Tetragonal TiRuNiPt from first principles

This crystal was modelled from TiRuNiAl (P4mm; itself made from RuAl by substitution) by replacing Al by Pt.

How was it computed?
PBEsol: plane-wave DFT (VASP), gave the structure
PET-OMat-S: machine-learned potential, relaxed for itself

Computing times, on virtual CPUs of a shared server
Method | k-points | One run
PBEsol (VASP) | 11×11×6 | 58 s on 1 CPU
LAK (VASP) | 11×11×6 | 5.2 min on 1 CPU
PET-OMat-S | n/a | under 1 s on 1 CPU
One run is the wall time to compute the 4-atom cell from scratch, at fixed geometry with those k-points, plus any analysis of its bands, orbitals and charges, which differs between methods.

A machine-learned potential finds that this structure, once disturbed, distorts and gains at least 78 meV per atom. The density of states is a broadened average over interpolated bands, and can be 20% or more from the value at the Fermi level itself. The properties listed below are for a state with no moment on Ni. The Fermi velocity is from interpolated bands, which at times puts it 10 to 20% too low.

Where are the atoms?
data_TiRuNiPt
_symmetry_space_group_name_H-M 'P4mm'
_symmetry_Int_Tables_number 99
_cell_length_a 3.128
_cell_length_b 3.128
_cell_length_c 5.53
_cell_angle_alpha 90
_cell_angle_beta 90
_cell_angle_gamma 90
loop_
_atom_site_label
_atom_site_fract_x
_atom_site_fract_y
_atom_site_fract_z
Pt1 0 0 0.5206
Ti1 0 0 0.9844
Ni1 0.5 0.5 0.7581
Ru1 0.5 0.5 0.237

What is known of its stability?
At 0 K, PET-OMat-S finds it unstable against strain.

What does the calculation predict?
Method | Formation energy (eV/atom) | Volume per atom (Å³) | Density of states at E_F (states/eV per atom) | Mean Fermi velocity (10⁵ m/s)
PBEsol | −0.303 | 13.53 | 1.08 | 2.1
PET-OMat-S | −0.312 | 14.05 | n/a | n/a

It has no band gap in PBEsol, and the states at the Fermi level are mainly Ru d, Pt d and Ni d.